Relaxed structures: Rb2TeCl6

In Rb2TeCl6, every Te atom was replaced by Ti or W. Each began in the structure of Rb2TeCl6, and the atoms and the lattice relaxed within its symmetry.

Rb2TeCl6 (Fm-3m), relaxed in PBE (GPAW):
{"group": "Fm-3m", "cell": {"a": 10.522}, "sites": [["Cl", "24e", 0, 0, 0.2434], ["Rb", "8c", 0.25, 0.25, 0.25], ["Te", "4a", 0, 0, 0]]}

Rb2TiCl6 (Fm-3m), relaxed in PBE (GPAW):
{"group": "Fm-3m", "cell": {"a": 10.211}, "sites": [["Cl", "24e", 0, 0, 0.2315], ["Rb", "8c", 0.25, 0.25, 0.25], ["Ti", "4a", 0, 0, 0]]}
